TiPb3O6 (P4/mmm)

The starting structure is that of BaTiO3 (Pm-3m), with half of the Ti replaced by Pb and Ba replaced by Pb in one ordered arrangement.

How was it computed?
Structure relaxed by PBEsol in the program VASP. Also run on that structure: rSCAN (VASP) and RPBE (GPAW). Relaxed separately: the machine-learned potential SevenNet-l3i5.

Computing times, on virtual CPUs of a shared server
Method | k-points | One run
PBEsol (VASP) | 7×7×3 | not given
RPBE (GPAW) | 7×7×3 | 3.1 min on 2 CPUs
rSCAN (VASP) | 7×7×3 | not given
SevenNet-l3i5 | n/a | under 1 s on 1 CPU
One run is the wall time to compute the 10-atom cell from scratch, at fixed geometry with those k-points, plus any analysis of its bands, orbitals and charges, which differs between methods.

A machine-learned potential finds that this structure, once disturbed, distorts and gains at least 91 meV per atom. Spin-orbit coupling is left out of the properties listed below, though the crystal holds Pb.

Where are the atoms?
data_TiPb3O6
_symmetry_space_group_name_H-M 'P4/mmm'
_symmetry_Int_Tables_number 123
_cell_length_a 4.095
_cell_length_b 4.095
_cell_length_c 8.122
_cell_angle_alpha 90
_cell_angle_beta 90
_cell_angle_gamma 90
loop_
_atom_site_label
_atom_site_fract_x
_atom_site_fract_y
_atom_site_fract_z
O1 0 0 0.2318
O2 0 0.5 0
O3 0 0.5 0.5
Ti1 0 0 0
Pb1 0.5 0.5 0.2312
Pb2 0 0 0.5

Ti has 6 O at 1.88 to 2.05 Å.

What does the calculation predict?
Property | Method and value
Band gap (eV) | PBEsol gives 0.25, rSCAN gives 0.61, RPBE gives 0.38
Formation energy (eV/atom) | PBEsol gives −1.600, SevenNet-l3i5 gives −1.510
Volume per atom (Å³) | PBEsol gives 13.62, SevenNet-l3i5 gives 14.30
Harmonic-mean electron mass (m_e) | RPBE gives 0.228
Harmonic-mean hole mass (m_e) | RPBE gives 0.57

In GPAW, PBEsol gives a band gap of 0.36 eV.

What is known of its stability?
At 0 K, PBEsol finds a vibration that is very soft or unstable.